Relaxed structures: ZrCoPt2

One point defect at a time was put into ZrCoPt2: Pt-on-Co antisite; Zr vacancy; Zr-on-Pt antisite. The perfect cell has 36 atoms. Its lattice was held, and the atoms relaxed.

ZrCoPt2 (I4/mmm), spin-polarized, relaxed in PBEsol:
{"group": "I4/mmm", "cell": {"a": 3.887, "c": 7.981}, "sites": [["Co", "2b", 0, 0, 0.5], ["Pt", "4d", 0, 0.5, 0.25], ["Zr", "2a", 0, 0, 0]]}

A neutral Pt-on-Co antisite in ZrCoPt2 (I4/mmm), 36-atom cell, spin-polarized, relaxed in r2SCAN:
{"group": "I4/mmm", "cell": {"a": 11.847, "c": 7.977}, "sites": [["Co", "8h", 0.1671, 0.1671, 0], ["Co", "8j", 0, 0.3334, 0.5], ["Pt", "2b", 0, 0, 0.5], ["Pt", "4d", 0, 0.5, 0.25], ["Pt", "16k", 0.1666, 0.3334, 0.25], ["Pt", "16n", 0, 0.1687, 0.2453], ["Zr", "2a", 0, 0, 0], ["Zr", "8h", 0.1665, 0.1665, 0.5], ["Zr", "8i", 0, 0.3343, 0]]}

A neutral Pt-on-Co antisite in ZrCoPt2 (I4/mmm), 36-atom cell, spin-polarized, relaxed in PBEsol:
{"group": "I4/mmm", "cell": {"a": 11.662, "c": 7.981}, "sites": [["Co", "8h", 0.167, 0.167, 0], ["Co", "8j", 0, 0.333, 0.5], ["Pt", "2b", 0, 0, 0.5], ["Pt", "4d", 0, 0.5, 0.25], ["Pt", "16k", 0.1666, 0.3334, 0.25], ["Pt", "16n", 0, 0.1687, 0.2455], ["Zr", "2a", 0, 0, 0], ["Zr", "8h", 0.1677, 0.1677, 0.5], ["Zr", "8i", 0, 0.3341, 0]]}

A neutral Zr vacancy in ZrCoPt2 (I4/mmm), 36-atom cell, spin-polarized, relaxed in r2SCAN:
{"group": "I4/mmm", "cell": {"a": 11.847, "c": 7.977}, "sites": [["Co", "2b", 0, 0, 0.5], ["Co", "8h", 0.1635, 0.1635, 0], ["Co", "8j", 0, 0.3298, 0.5], ["Pt", "4d", 0, 0.5, 0.25], ["Pt", "16k", 0.167, 0.333, 0.25], ["Pt", "16n", 0, 0.1618, 0.2455], ["Zr", "8h", 0.166, 0.166, 0.5], ["Zr", "8i", 0, 0.3343, 0]]}

A neutral Zr vacancy in ZrCoPt2 (I4/mmm), 36-atom cell, spin-polarized, relaxed in PBEsol:
{"group": "I4/mmm", "cell": {"a": 11.662, "c": 7.981}, "sites": [["Co", "2b", 0, 0, 0.5], ["Co", "8h", 0.1629, 0.1629, 0], ["Co", "8j", 0, 0.3294, 0.5], ["Pt", "4d", 0, 0.5, 0.25], ["Pt", "16k", 0.167, 0.333, 0.25], ["Pt", "16n", 0, 0.1626, 0.246], ["Zr", "8h", 0.1667, 0.1667, 0.5], ["Zr", "8i", 0, 0.3342, 0]]}

A neutral Zr-on-Pt antisite in ZrCoPt2 (I4/mmm), 36-atom cell, spin-polarized, relaxed in r2SCAN:
{"group": "I-4m2", "cell": {"a": 11.847, "c": 7.977}, "sites": [["Co", "2c", 0, 0.5, 0.25], ["Co", "8h", 0.1671, 0.3329, 0.75], ["Co", "8i", 0, 0.1608, 0.2469], ["Pt", "2a", 0, 0, 0], ["Pt", "8g", 0.1658, 0.1658, 0.5], ["Pt", "8g", 0.1676, 0.8324, 0], ["Pt", "8i", 0, 0.3315, 0.4989], ["Pt", "8i", 0, 0.336, 0.0029], ["Zr", "2b", 0, 0, 0.5], ["Zr", "2d", 0, 0.5, 0.75], ["Zr", "8h", 0.1677, 0.3323, 0.25], ["Zr", "8i", 0, 0.1751, 0.7618]]}

A neutral Zr-on-Pt antisite in ZrCoPt2 (I4/mmm), 36-atom cell, spin-polarized, relaxed in PBEsol:
{"group": "I-4m2", "cell": {"a": 11.662, "c": 7.981}, "sites": [["Co", "2d", 0, 0.5, 0.75], ["Co", "8h", 0.1674, 0.3326, 0.25], ["Co", "8i", 0, 0.1603, 0.749], ["Pt", "2b", 0, 0, 0.5], ["Pt", "8g", 0.1662, 0.1662, 0], ["Pt", "8g", 0.1665, 0.8335, 0.5], ["Pt", "8i", 0, 0.331, 0.9987], ["Pt", "8i", 0, 0.3364, 0.5014], ["Zr", "2a", 0, 0, 0], ["Zr", "2c", 0, 0.5, 0.25], ["Zr", "8h", 0.167, 0.333, 0.75], ["Zr", "8i", 0, 0.1753, 0.2604]]}
